Orthorhombic MgSc3Se from first principles

This crystal was derived from MgSc3O (Cmmm) by replacing O by Se.

Method
We optimised the atoms and lattice with plane-wave r2SCAN in VASP, keeping the symmetry. For comparison we relaxed it with PBEsol (VASP), the machine-learned potential MACE-MPA-0 and BEEF-vdW (VASP).

Computing times, on virtual CPUs of a shared Intel Xeon server
Method | k-points | One run
r2SCAN (VASP) | 6×6×7 | 3.5 min on 6 CPUs
PBEsol (VASP) | 6×6×7 | 4.3 min on 2 CPUs
BEEF-vdW (VASP) | 6×6×7 | 3.9 min on 4 CPUs
LAK (VASP) | 6×6×7 | 8.4 min on 4 CPUs
MACE-MPA-0 | n/a | under 1 s on 1 CPU
One run is the wall time to compute the 10-atom cell from scratch, at fixed geometry with those k-points, plus any analysis of its bands, orbitals and charges, which differs between methods.

A machine-learned potential finds that this structure, once disturbed, distorts and gains at least 36 meV per atom. BEEF-vdW is a GGA with nonlocal correlation for dispersion forces, fitted with surface chemistry in mind. The density of states is a broadened average over interpolated bands, and can be 20% or more from the value at the Fermi level itself.

Properties
Property | Method and value
Formation energy (eV/atom) | r2SCAN gives −0.547, PBEsol gives −0.494, MACE-MPA-0 gives −0.467, BEEF-vdW gives −0.415
Volume per atom (Å³) | r2SCAN gives 24.92, PBEsol gives 24.18, MACE-MPA-0 gives 24.66, BEEF-vdW gives 25.07
Bulk modulus (GPa) | MACE-MPA-0 gives 59
Density of states at E_F (states/eV per atom) | r2SCAN gives 0.74, PBEsol gives 0.81, BEEF-vdW gives 0.89

It has no band gap in r2SCAN, and the states at the Fermi level are mainly Sc d.

Stability
At 0 K, MACE-MPA-0 finds it unstable, with imaginary vibration at the zone centre (down to 52i cm⁻¹).

Structure
data_MgSc3Se
_symmetry_space_group_name_H-M 'Cmmm'
_symmetry_Int_Tables_number 65
_cell_length_a 7.011
_cell_length_b 14.091
_cell_length_c 5.045
_cell_angle_alpha 90
_cell_angle_beta 90
_cell_angle_gamma 90
loop_
_atom_site_label
_atom_site_fract_x
_atom_site_fract_y
_atom_site_fract_z
Se1 0 0.1206 0
Mg1 0 0.3757 0.5
Sc1 0.25 0.25 0
Sc2 0.2776 0 0
Sc3 0 0.1342 0.5